Relaxed structures: BaSrHfZrO6

The Sr and Ba atoms of BaSrHfZrO6 were arranged in different patterns on the sites that they share. All patterns used one cell of 20 atoms with 4 of these sites, and the atoms and the lattice relaxed.

BaSrHfZrO6 (P42/mmc), unstable to distortion according to a learned potential, relaxed in PBEsol (VASP):
{"group": "P4_2/mmc", "cell": {"a": 5.861, "c": 8.284}, "sites": [["Ba", "2f", 0.5, 0.5, 0.25], ["Hf", "2c", 0, 0.5, 0], ["O", "4i", 0, 0.5, 0.2488], ["O", "8q", 0.2458, 0.2482, 0], ["Sr", "2e", 0, 0, 0.25], ["Zr", "2d", 0, 0.5, 0.5]]}
